Relaxed structures: Co2NiSi6

In Co2NiSi6, every Ni atom was replaced by Ru, Pd, Ir or Pt. Each began in the structure of Co2NiSi6, and the atoms and the lattice relaxed within its symmetry.

Co2PdSi6 (Immm), relaxed in PBE (VASP):
{"group": "Immm", "cell": {"a": 3.829, "b": 5.696, "c": 11.453}, "sites": [["Co", "4i", 0, 0, 0.3304], ["Pd", "2a", 0, 0, 0], ["Si", "4h", 0, 0.223, 0.5], ["Si", "8l", 0, 0.2661, 0.1744]]}

Co2PtSi6 (Immm), held on the lattice of Co2NiSi6, relaxed in PBE (VASP):
{"group": "Immm", "cell": {"a": 3.8, "b": 5.374, "c": 11.386}, "sites": [["Co", "4i", 0, 0, 0.3314], ["Pt", "2a", 0, 0, 0], ["Si", "4h", 0, 0.2252, 0.5], ["Si", "8l", 0, 0.2638, 0.1754]]}
